Relaxed structures: Pd10CdGaAs2

Biaxial strain was applied to Pd10CdGaAs2 in the (100) plane. Positive strain is tensile. Indices refer to the conventional cell of the ordered crystal (Pmmm). On the tetragonal axes of the simpler crystal in which Ga and Cd aren't told apart, (100) is of the type {100}. The atoms and the rest of the lattice relaxed, so that the only stress is the imposed one.

Pd10CdGaAs2 (Pmmm), relaxed in PBEsol (VASP):
{"group": "Pmmm", "cell": {"a": 3.952, "b": 6.92, "c": 7.91}, "sites": [["As", "2r", 0, 0.5, 0.2513], ["Cd", "1d", 0.5, 0, 0.5], ["Ga", "1b", 0.5, 0, 0], ["Pd", "2m", 0, 0.2858, 0], ["Pd", "2n", 0, 0.286, 0.5], ["Pd", "2q", 0, 0, 0.2382], ["Pd", "4v", 0.5, 0.2839, 0.2436]]}

Pd10CdGaAs2 (Pmmm), -1% biaxial strain in the (100) plane, relaxed in r2SCAN (VASP):
{"group": "Pmmm", "cell": {"a": 4.031, "b": 6.915, "c": 7.891}, "sites": [["As", "2r", 0, 0.5, 0.2514], ["Cd", "1d", 0.5, 0, 0.5], ["Ga", "1b", 0.5, 0, 0], ["Pd", "2m", 0, 0.2856, 0], ["Pd", "2n", 0, 0.285, 0.5], ["Pd", "2q", 0, 0, 0.2386], ["Pd", "4v", 0.5, 0.2842, 0.2423]]}

Pd10CdGaAs2 (Pmmm), -1% biaxial strain in the (100) plane, relaxed in PBEsol (VASP):
{"group": "Pmmm", "cell": {"a": 4.001, "b": 6.851, "c": 7.831}, "sites": [["As", "2r", 0, 0.5, 0.2514], ["Cd", "1d", 0.5, 0, 0.5], ["Ga", "1b", 0.5, 0, 0], ["Pd", "2m", 0, 0.2851, 0], ["Pd", "2n", 0, 0.2845, 0.5], ["Pd", "2q", 0, 0, 0.2395], ["Pd", "4v", 0.5, 0.2842, 0.2426]]}

Pd10CdGaAs2 (Pmmm), -0.5% biaxial strain in the (100) plane, relaxed in r2SCAN (VASP):
{"group": "Pmmm", "cell": {"a": 4.006, "b": 6.95, "c": 7.931}, "sites": [["As", "2r", 0, 0.5, 0.2514], ["Cd", "1d", 0.5, 0, 0.5], ["Ga", "1b", 0.5, 0, 0], ["Pd", "2m", 0, 0.2859, 0], ["Pd", "2n", 0, 0.2857, 0.5], ["Pd", "2q", 0, 0, 0.2379], ["Pd", "4v", 0.5, 0.2841, 0.2428]]}

Pd10CdGaAs2 (Pmmm), -0.5% biaxial strain in the (100) plane, relaxed in PBEsol (VASP):
{"group": "Pmmm", "cell": {"a": 3.977, "b": 6.886, "c": 7.87}, "sites": [["As", "2r", 0, 0.5, 0.2514], ["Cd", "1d", 0.5, 0, 0.5], ["Ga", "1b", 0.5, 0, 0], ["Pd", "2m", 0, 0.2855, 0], ["Pd", "2n", 0, 0.2852, 0.5], ["Pd", "2q", 0, 0, 0.2389], ["Pd", "4v", 0.5, 0.2841, 0.2431]]}

Pd10CdGaAs2 (Pmmm), +0.5% biaxial strain in the (100) plane, relaxed in r2SCAN (VASP):
{"group": "Pmmm", "cell": {"a": 3.957, "b": 7.02, "c": 8.011}, "sites": [["As", "2r", 0, 0.5, 0.2513], ["Cd", "1d", 0.5, 0, 0.5], ["Ga", "1b", 0.5, 0, 0], ["Pd", "2m", 0, 0.2866, 0], ["Pd", "2n", 0, 0.2872, 0.5], ["Pd", "2q", 0, 0, 0.2364], ["Pd", "4v", 0.5, 0.284, 0.2438]]}

Pd10CdGaAs2 (Pmmm), +0.5% biaxial strain in the (100) plane, relaxed in PBEsol (VASP):
{"group": "Pmmm", "cell": {"a": 3.927, "b": 6.955, "c": 7.949}, "sites": [["As", "2r", 0, 0.5, 0.2513], ["Cd", "1d", 0.5, 0, 0.5], ["Ga", "1b", 0.5, 0, 0], ["Pd", "2m", 0, 0.2861, 0], ["Pd", "2n", 0, 0.2868, 0.5], ["Pd", "2q", 0, 0, 0.2376], ["Pd", "4v", 0.5, 0.2838, 0.244]]}

Pd10CdGaAs2 (Pmmm), +1% biaxial strain in the (100) plane, relaxed in r2SCAN (VASP):
{"group": "Pmmm", "cell": {"a": 3.933, "b": 7.054, "c": 8.051}, "sites": [["As", "2r", 0, 0.5, 0.2512], ["Cd", "1d", 0.5, 0, 0.5], ["Ga", "1b", 0.5, 0, 0], ["Pd", "2m", 0, 0.2869, 0], ["Pd", "2n", 0, 0.2879, 0.5], ["Pd", "2q", 0, 0, 0.2356], ["Pd", "4v", 0.5, 0.2839, 0.2442]]}

Pd10CdGaAs2 (Pmmm), +1% biaxial strain in the (100) plane, relaxed in PBEsol (VASP):
{"group": "Pmmm", "cell": {"a": 3.903, "b": 6.989, "c": 7.989}, "sites": [["As", "2r", 0, 0.5, 0.2512], ["Cd", "1d", 0.5, 0, 0.5], ["Ga", "1b", 0.5, 0, 0], ["Pd", "2m", 0, 0.2864, 0], ["Pd", "2n", 0, 0.2876, 0.5], ["Pd", "2q", 0, 0, 0.2369], ["Pd", "4v", 0.5, 0.2836, 0.2445]]}

Pd10CdGaAs2 (Pmmm), +1% biaxial strain in the (100) plane, other dimensions held, relaxed in r2SCAN (VASP):
{"group": "Pmmm", "cell": {"a": 3.981, "b": 7.054, "c": 8.051}, "sites": [["As", "2r", 0, 0.5, 0.2514], ["Cd", "1d", 0.5, 0, 0.5], ["Ga", "1b", 0.5, 0, 0], ["Pd", "2m", 0, 0.2869, 0], ["Pd", "2n", 0, 0.2872, 0.5], ["Pd", "2q", 0, 0, 0.2358], ["Pd", "4v", 0.5, 0.2841, 0.2436]]}

Pd10CdGaAs2 (Pmmm), +1% biaxial strain in the (100) plane, other dimensions held, relaxed in PBEsol (VASP):
{"group": "Pmmm", "cell": {"a": 3.952, "b": 6.989, "c": 7.989}, "sites": [["As", "2r", 0, 0.5, 0.2513], ["Cd", "1d", 0.5, 0, 0.5], ["Ga", "1b", 0.5, 0, 0], ["Pd", "2m", 0, 0.2864, 0], ["Pd", "2n", 0, 0.2868, 0.5], ["Pd", "2q", 0, 0, 0.2371], ["Pd", "4v", 0.5, 0.2839, 0.2439]]}
